Relaxed structures: W2Mo2Te5SSe2

Biaxial strain was applied to W2Mo2Te5SSe2 in the (100) plane. Positive strain is tensile. Indices refer to the conventional cell of the ordered crystal (Cm). On the hexagonal axes of the simpler crystal in which Te and S aren't told apart, (100) is of the type {0001}. The atoms and the rest of the lattice relaxed, so that the only stress is the imposed one.

W2Mo2Te5SSe2 (Cm), -2.4% biaxial strain in the (100) plane, relaxed in r2SCAN+rVV10:
{"group": "Cm", "cell": {"a": 28.58, "b": 3.349, "c": 5.794, "beta": 101.57}, "sites": [["Mo", "2a", 0.1198, 0.5, 0.286], ["Mo", "2a", 0.1201, 0, 0.785], ["S", "2a", 0.3214, 0.5, 0.4908], ["Se", "2a", 0.0617, 0, 0.3945], ["Se", "2a", 0.062, 0.5, 0.8945], ["Te", "2a", 0.1872, 0.5, 0.0198], ["Te", "2a", 0.1875, 0, 0.5175], ["Te", "2a", 0.3079, 0, 0.9752], ["Te", "2a", 0.4402, 0, 0.1063], ["Te", "2a", 0.4436, 0.5, 0.6123], ["W", "2a", 0.3742, 0.5, 0.2185], ["W", "2a", 0.3744, 0, 0.6997]]}

W2Mo2Te5SSe2 (Cm), -2.4% biaxial strain in the (100) plane, relaxed in rVV10:
{"group": "Cm", "cell": {"a": 28.699, "b": 3.404, "c": 5.886, "beta": 101.75}, "sites": [["Mo", "2a", 0.3798, 0.5, 0.2148], ["Mo", "2a", 0.3802, 0, 0.7135], ["S", "2a", 0.1793, 0, 0.5104], ["Se", "2a", 0.4388, 0, 0.1062], ["Se", "2a", 0.4391, 0.5, 0.6061], ["Te", "2a", 0.0555, 0, 0.3869], ["Te", "2a", 0.0591, 0.5, 0.8932], ["Te", "2a", 0.1931, 0.5, 0.0264], ["Te", "2a", 0.3116, 0.5, 0.4812], ["Te", "2a", 0.312, 0, 0.9785], ["W", "2a", 0.1258, 0.5, 0.3014], ["W", "2a", 0.1259, 0, 0.7814]]}

W2Mo2Te5SSe2 (Cm), -1.2% biaxial strain in the (100) plane, relaxed in r2SCAN+rVV10:
{"group": "Cm", "cell": {"a": 28.421, "b": 3.391, "c": 5.865, "beta": 101.8}, "sites": [["Mo", "2a", 0.1199, 0.5, 0.2862], ["Mo", "2a", 0.1202, 0, 0.7853], ["S", "2a", 0.3214, 0.5, 0.4906], ["Se", "2a", 0.0619, 0, 0.3949], ["Se", "2a", 0.0622, 0.5, 0.8948], ["Te", "2a", 0.1871, 0.5, 0.0201], ["Te", "2a", 0.1874, 0, 0.5176], ["Te", "2a", 0.3081, 0, 0.9751], ["Te", "2a", 0.4397, 0, 0.1056], ["Te", "2a", 0.4435, 0.5, 0.6122], ["W", "2a", 0.3742, 0.5, 0.2195], ["W", "2a", 0.3743, 0, 0.6982]]}

W2Mo2Te5SSe2 (Cm), -1.2% biaxial strain in the (100) plane, relaxed in rVV10:
{"group": "Cm", "cell": {"a": 28.524, "b": 3.446, "c": 5.958, "beta": 101.99}, "sites": [["Mo", "2a", 0.3797, 0.5, 0.2145], ["Mo", "2a", 0.3801, 0, 0.7134], ["S", "2a", 0.1793, 0, 0.5105], ["Se", "2a", 0.4386, 0, 0.1059], ["Se", "2a", 0.4389, 0.5, 0.6058], ["Te", "2a", 0.0555, 0, 0.3868], ["Te", "2a", 0.0595, 0.5, 0.8939], ["Te", "2a", 0.1928, 0.5, 0.0265], ["Te", "2a", 0.3116, 0.5, 0.4812], ["Te", "2a", 0.312, 0, 0.9783], ["W", "2a", 0.1258, 0.5, 0.303], ["W", "2a", 0.126, 0, 0.7803]]}

W2Mo2Te5SSe2 (Cm), +1.2% biaxial strain in the (100) plane, relaxed in r2SCAN+rVV10:
{"group": "Cm", "cell": {"a": 28.116, "b": 3.473, "c": 6.007, "beta": 102.25}, "sites": [["Mo", "2a", 0.3796, 0.5, 0.214], ["Mo", "2a", 0.38, 0, 0.7133], ["S", "2a", 0.1785, 0, 0.5099], ["Se", "2a", 0.4374, 0, 0.1046], ["Se", "2a", 0.4377, 0.5, 0.6043], ["Te", "2a", 0.0566, 0, 0.388], ["Te", "2a", 0.0611, 0.5, 0.8958], ["Te", "2a", 0.1914, 0.5, 0.0252], ["Te", "2a", 0.3129, 0.5, 0.4821], ["Te", "2a", 0.3131, 0, 0.9793], ["W", "2a", 0.1257, 0.5, 0.3046], ["W", "2a", 0.1259, 0, 0.779]]}

W2Mo2Te5SSe2 (Cm), +1.2% biaxial strain in the (100) plane, relaxed in rVV10:
{"group": "Cm", "cell": {"a": 28.187, "b": 3.53, "c": 6.103, "beta": 102.45}, "sites": [["Mo", "2a", 0.3796, 0.5, 0.2139], ["Mo", "2a", 0.38, 0, 0.7131], ["S", "2a", 0.1793, 0, 0.5108], ["Se", "2a", 0.4383, 0, 0.1055], ["Se", "2a", 0.4386, 0.5, 0.6052], ["Te", "2a", 0.0556, 0, 0.3868], ["Te", "2a", 0.0603, 0.5, 0.8951], ["Te", "2a", 0.1924, 0.5, 0.0266], ["Te", "2a", 0.3118, 0.5, 0.4811], ["Te", "2a", 0.3121, 0, 0.9778], ["W", "2a", 0.1259, 0.5, 0.3057], ["W", "2a", 0.1261, 0, 0.7784]]}

W2Mo2Te5SSe2 (Cm), +2.4% biaxial strain in the (100) plane, relaxed in r2SCAN+rVV10:
{"group": "Cm", "cell": {"a": 27.971, "b": 3.514, "c": 6.079, "beta": 102.47}, "sites": [["Mo", "2a", 0.3795, 0.5, 0.2145], ["Mo", "2a", 0.38, 0, 0.7138], ["S", "2a", 0.1784, 0, 0.5094], ["Se", "2a", 0.4373, 0, 0.1049], ["Se", "2a", 0.4375, 0.5, 0.6047], ["Te", "2a", 0.0567, 0, 0.3873], ["Te", "2a", 0.0614, 0.5, 0.8956], ["Te", "2a", 0.1912, 0.5, 0.0245], ["Te", "2a", 0.313, 0.5, 0.4828], ["Te", "2a", 0.3132, 0, 0.9799], ["W", "2a", 0.1258, 0.5, 0.305], ["W", "2a", 0.126, 0, 0.7775]]}

W2Mo2Te5SSe2 (Cm), +2.4% biaxial strain in the (100) plane, relaxed in rVV10:
{"group": "Cm", "cell": {"a": 28.032, "b": 3.571, "c": 6.176, "beta": 102.68}, "sites": [["Mo", "2a", 0.3795, 0.5, 0.2141], ["Mo", "2a", 0.38, 0, 0.7133], ["S", "2a", 0.1793, 0, 0.5106], ["Se", "2a", 0.4381, 0, 0.1056], ["Se", "2a", 0.4384, 0.5, 0.6053], ["Te", "2a", 0.0557, 0, 0.3863], ["Te", "2a", 0.0607, 0.5, 0.8952], ["Te", "2a", 0.1922, 0.5, 0.0263], ["Te", "2a", 0.3119, 0.5, 0.4814], ["Te", "2a", 0.3122, 0, 0.978], ["W", "2a", 0.126, 0.5, 0.3065], ["W", "2a", 0.1262, 0, 0.7772]]}

W2Mo2Te5SSe2 (Cm), +2.4% biaxial strain in the (100) plane, other dimensions held, relaxed in r2SCAN+rVV10:
{"group": "Cm", "cell": {"a": 28.303, "b": 3.514, "c": 6.079, "beta": 102.3}, "sites": [["Mo", "2a", 0.3797, 0.5, 0.2144], ["Mo", "2a", 0.38, 0, 0.714], ["S", "2a", 0.1776, 0, 0.5083], ["Se", "2a", 0.4367, 0, 0.1043], ["Se", "2a", 0.4369, 0.5, 0.6041], ["Te", "2a", 0.0573, 0, 0.3882], ["Te", "2a", 0.062, 0.5, 0.8963], ["Te", "2a", 0.1904, 0.5, 0.0237], ["Te", "2a", 0.3139, 0.5, 0.4835], ["Te", "2a", 0.314, 0, 0.9811], ["W", "2a", 0.1256, 0.5, 0.3046], ["W", "2a", 0.1259, 0, 0.7776]]}

W2Mo2Te5SSe2 (Cm), +2.4% biaxial strain in the (100) plane, other dimensions held, relaxed in rVV10:
{"group": "Cm", "cell": {"a": 28.365, "b": 3.571, "c": 6.176, "beta": 102.51}, "sites": [["Mo", "2a", 0.3796, 0.5, 0.2141], ["Mo", "2a", 0.38, 0, 0.7135], ["S", "2a", 0.1784, 0, 0.5095], ["Se", "2a", 0.4375, 0, 0.105], ["Se", "2a", 0.4378, 0.5, 0.6047], ["Te", "2a", 0.0563, 0, 0.3872], ["Te", "2a", 0.0613, 0.5, 0.8958], ["Te", "2a", 0.1915, 0.5, 0.0255], ["Te", "2a", 0.3127, 0.5, 0.4821], ["Te", "2a", 0.3129, 0, 0.9792], ["W", "2a", 0.1258, 0.5, 0.306], ["W", "2a", 0.1261, 0, 0.7773]]}
